Relaxed structures: SrYCuS2Se

In SrYCuS2Se, every Y atom was replaced by In, Lu or Bi. Each began in the structure of SrYCuS2Se, and the atoms and the lattice relaxed within its symmetry.

SrYCuS2Se (Cmcm), unstable to distortion according to a learned potential, relaxed in PBEsol (GPAW):
{"group": "Cmcm", "cell": {"a": 3.928, "b": 13.132, "c": 10.367}, "sites": [["Cu", "4c", 0, 0.4726, 0.25], ["S", "8f", 0, 0.3676, 0.0719], ["Se", "4c", 0, 0.0853, 0.25], ["Sr", "4c", 0, 0.2373, 0.75], ["Y", "4a", 0, 0, 0]]}

SrInCuS2Se (Cmcm), unstable to distortion according to a learned potential, relaxed in PBEsol (GPAW):
{"group": "Cmcm", "cell": {"a": 3.912, "b": 12.805, "c": 10.251}, "sites": [["Cu", "4c", 0, 0.4614, 0.25], ["In", "4a", 0, 0, 0], ["S", "8f", 0, 0.367, 0.0583], ["Se", "4c", 0, 0.079, 0.25], ["Sr", "4c", 0, 0.2387, 0.75]]}

SrLuCuS2Se (Cmcm), relaxed in PBEsol (GPAW):
{"group": "Cmcm", "cell": {"a": 3.888, "b": 13.113, "c": 10.181}, "sites": [["Cu", "4c", 0, 0.4716, 0.25], ["Lu", "4a", 0, 0, 0], ["S", "8f", 0, 0.3688, 0.067], ["Se", "4c", 0, 0.0847, 0.25], ["Sr", "4c", 0, 0.2372, 0.75]]}

SrBiCuS2Se (Cmcm), relaxed in PBEsol (GPAW):
{"group": "Cmcm", "cell": {"a": 4.001, "b": 13.074, "c": 10.667}, "sites": [["Bi", "4a", 0, 0, 0], ["Cu", "4c", 0, 0.4676, 0.25], ["S", "8f", 0, 0.3611, 0.0738], ["Se", "4c", 0, 0.0838, 0.25], ["Sr", "4c", 0, 0.2378, 0.75]]}

SrBiCuS2Se (Cmcm), held on the lattice of SrYCuS2Se, relaxed in r2SCAN (VASP):
{"group": "Cmcm", "cell": {"a": 3.975, "b": 13.287, "c": 10.513}, "sites": [["Bi", "4a", 0, 0, 0], ["Cu", "4c", 0, 0.4661, 0.25], ["S", "8f", 0, 0.361, 0.0718], ["Se", "4c", 0, 0.0838, 0.25], ["Sr", "4c", 0, 0.2402, 0.75]]}

SrBiCuS2Se (Cmcm), held on the lattice of SrYCuS2Se, relaxed in PBEsol (GPAW):
{"group": "Cmcm", "cell": {"a": 3.928, "b": 13.133, "c": 10.367}, "sites": [["Bi", "4a", 0, 0, 0], ["Cu", "4c", 0, 0.4661, 0.25], ["S", "8f", 0, 0.3586, 0.0704], ["Se", "4c", 0, 0.0846, 0.25], ["Sr", "4c", 0, 0.2397, 0.75]]}
